Relaxed structures: Zn5HgSe6

In Zn5HgSe6, every Se atom was replaced by S or Te. Each began in the structure of Zn5HgSe6, and the atoms and the lattice relaxed within its symmetry.

Zn5HgSe6 (P1), relaxed in r2SCAN (VASP):
12
Lattice="-4.0428 0.0467 -0.0368 -0.081 6.9191 -0.0283 1.9779 -3.4457 -9.2085" pbc="T T T"
Hg 1.146 2.099 -9.205
Se -2.043 -0.03 -7.647
Se -0.284 3.535 -7.617
Zn 0.97 -1.746 -6.102
Zn -1.032 1.62 -6.123
Se -1.149 5.192 -4.661
Se 0.945 1.712 -4.613
Zn -0.222 3.443 -3.159
Zn -2.101 0.03 -3.126
Se -3.05 5.11 -1.772
Se -1.057 1.715 -1.554
Zn -3.018 1.877 -0.058

Zn5HgSe6 (P1), relaxed in PBEsol (VASP):
12
Lattice="-4.0189 0.043 -0.0284 -0.0746 6.8871 -0.0224 1.9812 -3.4353 -9.0943" pbc="T T T"
Hg 1.147 2.075 -9.087
Se -2.035 -0.025 -7.551
Se -0.277 3.522 -7.51
Zn 0.984 -1.748 -6.027
Zn -1.01 1.607 -6.043
Se -3.063 1.758 -4.583
Se -1.12 5.171 -4.59
Zn -2.094 0.027 -3.091
Zn -0.212 3.419 -3.104
Se -3.002 5.076 -1.732
Se -1.04 1.694 -1.529
Zn -2.999 1.859 -0.046

Zn5HgS6 (P1), relaxed in r2SCAN (VASP):
12
Lattice="-3.8404 0.0467 -0.0358 -0.0809 6.5778 -0.026 1.8794 -3.2782 -8.8257" pbc="T T T"
Hg 1.067 1.97 -8.819
S -1.913 -0.038 -7.312
S -0.268 3.364 -7.295
Zn -0.988 1.564 -5.87
Zn 0.922 -1.652 -5.841
S -1.092 4.93 -4.464
S 0.893 1.622 -4.422
Zn -1.979 0.028 -3.012
Zn -0.207 3.261 -3.024
S -2.927 4.873 -1.719
S -1.011 1.631 -1.487
Zn -2.869 1.792 -0.054

Zn5HgS6 (P1), relaxed in PBEsol (VASP):
12
Lattice="-3.817 0.0428 -0.0215 -0.0741 6.542 -0.0146 1.8964 -3.2731 -8.7177" pbc="T T T"
Hg 1.049 1.872 -8.689
S -1.866 -0.044 -7.212
S -0.245 3.347 -7.194
Zn 0.934 -1.648 -5.775
Zn -0.975 1.575 -5.781
S 0.908 1.618 -4.363
S -1.057 4.907 -4.391
Zn -1.943 0.026 -2.962
Zn -0.169 3.245 -2.975
S -2.884 4.854 -1.666
S -0.988 1.622 -1.463
Zn -2.86 1.744 -0.049

Zn5HgTe6 (P1), relaxed in PBEsol (VASP):
12
Lattice="-4.3341 0.0401 -0.0036 -0.0694 7.4366 -0.0028 2.1912 -3.7333 -9.6852" pbc="T T T"
Hg 1.091 1.908 -9.641
Te -2.075 -0.041 -8.006
Te -0.176 3.788 -7.999
Zn 1.096 -1.874 -6.42
Zn -1.098 1.85 -6.417
Te 1.063 1.85 -4.85
Te -1.145 5.586 -4.845
Zn -2.155 0.041 -3.272
Zn -0.087 3.693 -3.276
Te -3.289 5.587 -1.773
Te -1.104 1.863 -1.614
Zn -3.265 1.906 -0.037

Zn5HgS6 (P1), held on the lattice of Zn5HgSe6, relaxed in r2SCAN (VASP):
12
Lattice="-4.0427 0.0468 -0.0367 -0.0811 6.9191 -0.028 1.9782 -3.4461 -9.2089" pbc="T T T"
Zn 0.598 -1.125 -8.838
Hg -1.467 2.317 -8.828
S -1.416 -0.108 -8.073
S 0.561 3.624 -8.014
Zn -1.404 0.021 -5.726
Zn 0.565 3.501 -5.7
S 0.615 1.178 -5.056
S -1.453 4.638 -5.054
Zn -3.397 1.231 -2.738
Zn -1.415 4.635 -2.729
S -3.443 5.824 -2.174
S -1.381 2.339 -1.981

Zn5HgS6 (P1), held on the lattice of Zn5HgSe6, relaxed in PBEsol (VASP):
12
Lattice="-4.0189 0.043 -0.0283 -0.0745 6.8872 -0.0222 1.9816 -3.4355 -9.0942" pbc="T T T"
Zn 0.617 -1.121 -8.72
Hg -1.445 2.307 -8.701
S -1.389 -0.107 -7.973
S 0.573 3.601 -7.911
Zn -1.379 0.016 -5.646
Zn 0.591 3.478 -5.611
S 0.628 1.167 -4.998
S -1.42 4.613 -4.987
Zn -3.38 1.215 -2.69
Zn -1.411 4.606 -2.677
S -3.422 5.788 -2.137
S -1.373 2.321 -1.959
